Crystal record: Tl4IrO4 (C2/m)

This crystal was modelled from Cs4IrO4 (C2/m) by replacing Cs by Tl.

Our DFT code relaxed the cell in r2SCAN, with our DFT code's soft PAW datasets, plane waves to 500 eV, Gaussian smearing of 0.1 eV. A copy was also relaxed with PBEsol (our DFT code) and the machine-learned potential MACE-MPA-0.

Computing times, on virtual CPUs of a shared Intel Xeon server
Method | k-points | One run
r2SCAN (our DFT code) | 6×6×5 | 3.7 min on 1 CPU
PBEsol (our DFT code) | 6×6×5 | 1.8 min on 1 CPU
r2SCAN (our DFT code, second run) | 6×6×5 | 2 min on 1 CPU
TASK (VASP) | 6×6×5 | not given
HSE06 (our DFT code) | 6×6×5 | 2.4 min on 8 CPUs
MACE-MPA-0 | n/a | under 1 s on 1 CPU
One run is the wall time to compute the 9-atom cell from scratch, at fixed geometry with those k-points, plus any analysis of its bands, orbitals and charges, which differs between methods.

An atom moved by 0.8 Å as the cell relaxed, so its bonds may not be those that it was built with. The cell's proportions changed by 68% as it relaxed. r2SCAN tends to overstate a metal's moments. Bulk Tl4IrO4 was computed with parallel spins. At its relaxed geometry under PBEsol, the lower of two antiparallel starts ends within 15 meV per magnetic atom, so the true order is left open. That test may not hold for r2SCAN, which finds much larger moments.

The crystal is monoclinic (C2/m). Its primitive cell in POSCAR format:
Tl4IrO4
1.0
5.9074 -2.8995 -1.4972
5.9074 2.8995 -1.4972
-4.1953 0 6.6806
O Tl Ir
4 4 1
Direct
0.8507 0.3068 0.2401
0.1493 0.6932 0.7599
0.6932 0.1493 0.7599
0.3068 0.8507 0.2401
0.2016 0.2016 0.6108
0.7984 0.7984 0.3892
0.4089 0.4089 0.1942
0.5911 0.5911 0.8058
0 0 0

Method | Formation energy (eV/atom) | Spin moment per atom (μB) | Volume per atom (Å³) | Bulk modulus (GPa)
r2SCAN | −0.701 | 0.33 | 21.38 | n/a
PBEsol | −0.579 | 0.25 | 19.63 | 23
MACE-MPA-0 | −0.731 | n/a | 23.20 | 16

It has no band gap in r2SCAN, and the states at the Fermi level are mainly Ir d and O p.

At 0 K, r2SCAN finds no imaginary vibration at the zone centre.